Relaxed structures: ScGa4Al3N8

A uniaxial stress strained ScGa4Al3N8 along [100]. Positive strain is tensile. Indices refer to the conventional cell of the ordered crystal (Pm). The atoms and the rest of the lattice relaxed, so that the only stress is the imposed one.

ScGa4Al3N8 (Pm), -1% uniaxial strain along [100], relaxed in r2SCAN (VASP):
{"group": "Pm", "cell": {"a": 5.471, "b": 3.202, "c": 10.369, "beta": 90.2}, "sites": [["Al", "1a", 0.332, 0, 0.9964], ["Al", "1b", 0.165, 0.5, 0.7595], ["Al", "1b", 0.8324, 0.5, 0.9986], ["Ga", "1a", 0.6679, 0, 0.755], ["Ga", "1a", 0.6703, 0, 0.2443], ["Ga", "1b", 0.1656, 0.5, 0.2407], ["Ga", "1b", 0.8362, 0.5, 0.4987], ["N", "1a", 0.322, 0, 0.7059], ["N", "1a", 0.334, 0, 0.1801], ["N", "1a", 0.6687, 0, 0.9442], ["N", "1a", 0.6815, 0, 0.4334], ["N", "1b", 0.1579, 0.5, 0.4275], ["N", "1b", 0.1648, 0.5, 0.9423], ["N", "1b", 0.8306, 0.5, 0.1801], ["N", "1b", 0.8398, 0.5, 0.6913], ["Sc", "1a", 0.3313, 0, 0.5019]]}

ScGa4Al3N8 (Pm), -1% uniaxial strain along [100], relaxed in PBEsol (VASP):
{"group": "Pm", "cell": {"a": 5.467, "b": 3.2, "c": 10.352, "beta": 90.22}, "sites": [["Al", "1a", 0.3321, 0, 0.9965], ["Al", "1b", 0.165, 0.5, 0.7587], ["Al", "1b", 0.8325, 0.5, 0.9985], ["Ga", "1a", 0.6679, 0, 0.7545], ["Ga", "1a", 0.6704, 0, 0.2446], ["Ga", "1b", 0.1658, 0.5, 0.2416], ["Ga", "1b", 0.8356, 0.5, 0.4987], ["N", "1a", 0.3228, 0, 0.7048], ["N", "1a", 0.3341, 0, 0.1811], ["N", "1a", 0.6688, 0, 0.9435], ["N", "1a", 0.681, 0, 0.4335], ["N", "1b", 0.158, 0.5, 0.4284], ["N", "1b", 0.1649, 0.5, 0.9422], ["N", "1b", 0.8308, 0.5, 0.1809], ["N", "1b", 0.8386, 0.5, 0.6908], ["Sc", "1a", 0.3315, 0, 0.5017]]}

ScGa4Al3N8 (Pm), -2% uniaxial strain along [100], relaxed in r2SCAN (VASP):
{"group": "Pm", "cell": {"a": 5.416, "b": 3.213, "c": 10.392, "beta": 90.19}, "sites": [["Al", "1a", 0.3316, 0, 0.9965], ["Al", "1b", 0.1654, 0.5, 0.7598], ["Al", "1b", 0.8321, 0.5, 0.9989], ["Ga", "1a", 0.6686, 0, 0.7554], ["Ga", "1a", 0.6705, 0, 0.2444], ["Ga", "1b", 0.1661, 0.5, 0.2408], ["Ga", "1b", 0.8358, 0.5, 0.4987], ["N", "1a", 0.3208, 0, 0.7062], ["N", "1a", 0.3326, 0, 0.1796], ["N", "1a", 0.6701, 0, 0.9441], ["N", "1a", 0.6824, 0, 0.4331], ["N", "1b", 0.1599, 0.5, 0.427], ["N", "1b", 0.1658, 0.5, 0.9421], ["N", "1b", 0.829, 0.5, 0.1799], ["N", "1b", 0.8388, 0.5, 0.6908], ["Sc", "1a", 0.3304, 0, 0.5026]]}

ScGa4Al3N8 (Pm), -2% uniaxial strain along [100], relaxed in PBEsol (VASP):
{"group": "Pm", "cell": {"a": 5.412, "b": 3.21, "c": 10.376, "beta": 90.21}, "sites": [["Al", "1a", 0.3319, 0, 0.9965], ["Al", "1b", 0.1654, 0.5, 0.7591], ["Al", "1b", 0.8322, 0.5, 0.9988], ["Ga", "1a", 0.6686, 0, 0.7548], ["Ga", "1a", 0.6704, 0, 0.2448], ["Ga", "1b", 0.1663, 0.5, 0.2416], ["Ga", "1b", 0.8351, 0.5, 0.4987], ["N", "1a", 0.3217, 0, 0.7051], ["N", "1a", 0.3327, 0, 0.1805], ["N", "1a", 0.6704, 0, 0.9434], ["N", "1a", 0.6818, 0, 0.4332], ["N", "1b", 0.1599, 0.5, 0.4277], ["N", "1b", 0.1663, 0.5, 0.9421], ["N", "1b", 0.8292, 0.5, 0.1808], ["N", "1b", 0.8376, 0.5, 0.6904], ["Sc", "1a", 0.3305, 0, 0.5025]]}

ScGa4Al3N8 (Pm), -3% uniaxial strain along [100], relaxed in r2SCAN (VASP):
{"group": "Pm", "cell": {"a": 5.36, "b": 3.224, "c": 10.413, "beta": 90.17}, "sites": [["Al", "1a", 0.3314, 0, 0.9965], ["Al", "1b", 0.1661, 0.5, 0.7602], ["Al", "1b", 0.8319, 0.5, 0.9992], ["Ga", "1a", 0.6699, 0, 0.7555], ["Ga", "1a", 0.6701, 0, 0.2444], ["Ga", "1b", 0.1665, 0.5, 0.2411], ["Ga", "1b", 0.8349, 0.5, 0.4985], ["N", "1a", 0.32, 0, 0.7066], ["N", "1a", 0.3307, 0, 0.1791], ["N", "1a", 0.6719, 0, 0.9439], ["N", "1a", 0.6829, 0, 0.4327], ["N", "1b", 0.1617, 0.5, 0.4266], ["N", "1b", 0.1673, 0.5, 0.942], ["N", "1b", 0.8272, 0.5, 0.1798], ["N", "1b", 0.8381, 0.5, 0.6903], ["Sc", "1a", 0.3292, 0, 0.5035]]}

ScGa4Al3N8 (Pm), -3% uniaxial strain along [100], relaxed in PBEsol (VASP):
{"group": "Pm", "cell": {"a": 5.357, "b": 3.222, "c": 10.398, "beta": 90.19}, "sites": [["Al", "1a", 0.3316, 0, 0.9966], ["Al", "1b", 0.1659, 0.5, 0.7595], ["Al", "1b", 0.832, 0.5, 0.9991], ["Ga", "1a", 0.6694, 0, 0.755], ["Ga", "1a", 0.6704, 0, 0.245], ["Ga", "1b", 0.1668, 0.5, 0.2416], ["Ga", "1b", 0.8345, 0.5, 0.4987], ["N", "1a", 0.3205, 0, 0.7054], ["N", "1a", 0.331, 0, 0.18], ["N", "1a", 0.6721, 0, 0.9432], ["N", "1a", 0.6826, 0, 0.433], ["N", "1b", 0.162, 0.5, 0.4271], ["N", "1b", 0.1678, 0.5, 0.9419], ["N", "1b", 0.8274, 0.5, 0.1807], ["N", "1b", 0.8366, 0.5, 0.69], ["Sc", "1a", 0.3293, 0, 0.5032]]}

ScGa4Al3N8 (Pm), -3% uniaxial strain along [100], other dimensions held, relaxed in r2SCAN (VASP):
{"group": "Pm", "cell": {"a": 5.36, "b": 3.193, "c": 10.345, "beta": 90.21}, "sites": [["Al", "1a", 0.3314, 0, 0.9963], ["Al", "1b", 0.1654, 0.5, 0.7601], ["Al", "1b", 0.8318, 0.5, 0.9991], ["Ga", "1a", 0.6692, 0, 0.7555], ["Ga", "1a", 0.6705, 0, 0.2446], ["Ga", "1b", 0.1667, 0.5, 0.2407], ["Ga", "1b", 0.8355, 0.5, 0.4988], ["N", "1a", 0.3203, 0, 0.7066], ["N", "1a", 0.3321, 0, 0.1792], ["N", "1a", 0.6707, 0, 0.9439], ["N", "1a", 0.6827, 0, 0.4329], ["N", "1b", 0.1607, 0.5, 0.4265], ["N", "1b", 0.1661, 0.5, 0.9421], ["N", "1b", 0.8283, 0.5, 0.1798], ["N", "1b", 0.8384, 0.5, 0.6905], ["Sc", "1a", 0.3302, 0, 0.5034]]}

ScGa4Al3N8 (Pm), -3% uniaxial strain along [100], other dimensions held, relaxed in PBEsol (VASP):
{"group": "Pm", "cell": {"a": 5.357, "b": 3.19, "c": 10.327, "beta": 90.23}, "sites": [["Al", "1a", 0.3317, 0, 0.9964], ["Al", "1b", 0.1653, 0.5, 0.7594], ["Al", "1b", 0.8319, 0.5, 0.999], ["Ga", "1a", 0.669, 0, 0.7549], ["Ga", "1a", 0.6704, 0, 0.245], ["Ga", "1b", 0.1667, 0.5, 0.2414], ["Ga", "1b", 0.8351, 0.5, 0.4989], ["N", "1a", 0.3211, 0, 0.7054], ["N", "1a", 0.3322, 0, 0.1801], ["N", "1a", 0.6709, 0, 0.9432], ["N", "1a", 0.6823, 0, 0.433], ["N", "1b", 0.1608, 0.5, 0.4272], ["N", "1b", 0.1666, 0.5, 0.942], ["N", "1b", 0.8284, 0.5, 0.1807], ["N", "1b", 0.8371, 0.5, 0.6901], ["Sc", "1a", 0.3305, 0, 0.5032]]}
